Relaxed structures: Ir2CoNiAl4

In Ir2CoNiAl4, every Ir atom was replaced by Ru, Rh or Pt. Each began in the structure of Ir2CoNiAl4, and the atoms and the lattice relaxed within its symmetry.

Ir2CoNiAl4 (P4mm), spin-polarized, relaxed in PBEsol:
{"group": "P4mm", "cell": {"a": 2.938, "c": 11.563}, "sites": [["Al", "1b", 0.5, 0.5, 0.1245], ["Al", "1b", 0.5, 0.5, 0.3886], ["Al", "1b", 0.5, 0.5, 0.6267], ["Al", "1b", 0.5, 0.5, 0.8602], ["Co", "1a", 0, 0, 0.7432], ["Ir", "1a", 0, 0, 0.2571], ["Ir", "1a", 0, 0, 0.9937], ["Ni", "1a", 0, 0, 0.506]]}

Ir2CoNiAl4 (P4mm), spin-polarized, relaxed in HSE06:
{"group": "P4mm", "cell": {"a": 2.934, "c": 11.716}, "sites": [["Al", "1b", 0.5, 0.5, 0.1247], ["Al", "1b", 0.5, 0.5, 0.3865], ["Al", "1b", 0.5, 0.5, 0.6274], ["Al", "1b", 0.5, 0.5, 0.8622], ["Co", "1a", 0, 0, 0.7443], ["Ir", "1a", 0, 0, 0.2564], ["Ir", "1a", 0, 0, 0.9961], ["Ni", "1a", 0, 0, 0.5024]]}

Ir2CoNiAl4 (P4mm), spin-polarized, relaxed in HSE12:
{"group": "P4mm", "cell": {"a": 2.932, "c": 11.712}, "sites": [["Al", "1b", 0.5, 0.5, 0.125], ["Al", "1b", 0.5, 0.5, 0.3862], ["Al", "1b", 0.5, 0.5, 0.6268], ["Al", "1b", 0.5, 0.5, 0.8631], ["Co", "1a", 0, 0, 0.7441], ["Ir", "1a", 0, 0, 0.2564], ["Ir", "1a", 0, 0, 0.9967], ["Ni", "1a", 0, 0, 0.5017]]}

Ru2CoNiAl4 (P4mm), relaxed in PBEsol:
{"group": "P4mm", "cell": {"a": 2.938, "c": 11.498}, "sites": [["Al", "1b", 0.5, 0.5, 0.1251], ["Al", "1b", 0.5, 0.5, 0.381], ["Al", "1b", 0.5, 0.5, 0.6268], ["Al", "1b", 0.5, 0.5, 0.8674], ["Co", "1a", 0, 0, 0.7419], ["Ni", "1a", 0, 0, 0.5068], ["Ru", "1a", 0, 0, 0.2578], ["Ru", "1a", 0, 0, 0.9932]]}

Ru2CoNiAl4 (P4mm), relaxed in HSE12 (doubtful: the cells may be in different spin or electronic states, so their differences needn't come from the stated change):
{"group": "P4mm", "cell": {"a": 2.937, "c": 11.427}, "sites": [["Al", "1b", 0.5, 0.5, 0.125], ["Al", "1b", 0.5, 0.5, 0.3767], ["Al", "1b", 0.5, 0.5, 0.627], ["Al", "1b", 0.5, 0.5, 0.8718], ["Co", "1a", 0, 0, 0.7418], ["Ni", "1a", 0, 0, 0.5067], ["Ru", "1a", 0, 0, 0.2573], ["Ru", "1a", 0, 0, 0.9937]]}

Rh2CoNiAl4 (P4mm), spin-polarized, relaxed in PBEsol:
{"group": "P4mm", "cell": {"a": 2.93, "c": 11.505}, "sites": [["Al", "1b", 0.5, 0.5, 0.1248], ["Al", "1b", 0.5, 0.5, 0.3865], ["Al", "1b", 0.5, 0.5, 0.6265], ["Al", "1b", 0.5, 0.5, 0.8622], ["Co", "1a", 0, 0, 0.7438], ["Ni", "1a", 0, 0, 0.5053], ["Rh", "1a", 0, 0, 0.2561], ["Rh", "1a", 0, 0, 0.9948]]}

Rh2CoNiAl4 (P4mm), spin-polarized, relaxed in HSE06:
{"group": "P4mm", "cell": {"a": 2.928, "c": 11.669}, "sites": [["Al", "1b", 0.5, 0.5, 0.1247], ["Al", "1b", 0.5, 0.5, 0.3844], ["Al", "1b", 0.5, 0.5, 0.6268], ["Al", "1b", 0.5, 0.5, 0.8644], ["Co", "1a", 0, 0, 0.7453], ["Ni", "1a", 0, 0, 0.5017], ["Rh", "1a", 0, 0, 0.2553], ["Rh", "1a", 0, 0, 0.9974]]}

Rh2CoNiAl4 (P4mm), spin-polarized, relaxed in HSE12:
{"group": "P4mm", "cell": {"a": 2.925, "c": 11.672}, "sites": [["Al", "1b", 0.5, 0.5, 0.1249], ["Al", "1b", 0.5, 0.5, 0.384], ["Al", "1b", 0.5, 0.5, 0.6262], ["Al", "1b", 0.5, 0.5, 0.8653], ["Co", "1a", 0, 0, 0.7453], ["Ni", "1a", 0, 0, 0.5009], ["Rh", "1a", 0, 0, 0.2553], ["Rh", "1a", 0, 0, 0.998]]}

Pt2CoNiAl4 (P4mm), relaxed in PBEsol:
{"group": "P4mm", "cell": {"a": 2.84, "c": 12.791}, "sites": [["Al", "1b", 0.5, 0.5, 0.1245], ["Al", "1b", 0.5, 0.5, 0.3998], ["Al", "1b", 0.5, 0.5, 0.6268], ["Al", "1b", 0.5, 0.5, 0.8488], ["Co", "1a", 0, 0, 0.7395], ["Ni", "1a", 0, 0, 0.5127], ["Pt", "1a", 0, 0, 0.261], ["Pt", "1a", 0, 0, 0.9869]]}

Pt2CoNiAl4 (P4mm), relaxed in HSE06:
{"group": "P4mm", "cell": {"a": 2.826, "c": 12.91}, "sites": [["Al", "1b", 0.5, 0.5, 0.1248], ["Al", "1b", 0.5, 0.5, 0.4], ["Al", "1b", 0.5, 0.5, 0.6269], ["Al", "1b", 0.5, 0.5, 0.8482], ["Co", "1a", 0, 0, 0.7396], ["Ni", "1a", 0, 0, 0.5125], ["Pt", "1a", 0, 0, 0.2604], ["Pt", "1a", 0, 0, 0.9876]]}

Pt2CoNiAl4 (P4mm), relaxed in HSE12:
{"group": "P4mm", "cell": {"a": 2.817, "c": 12.917}, "sites": [["Al", "1b", 0.5, 0.5, 0.1246], ["Al", "1b", 0.5, 0.5, 0.4005], ["Al", "1b", 0.5, 0.5, 0.6272], ["Al", "1b", 0.5, 0.5, 0.8475], ["Co", "1a", 0, 0, 0.7396], ["Ni", "1a", 0, 0, 0.5127], ["Pt", "1a", 0, 0, 0.2604], ["Pt", "1a", 0, 0, 0.9874]]}
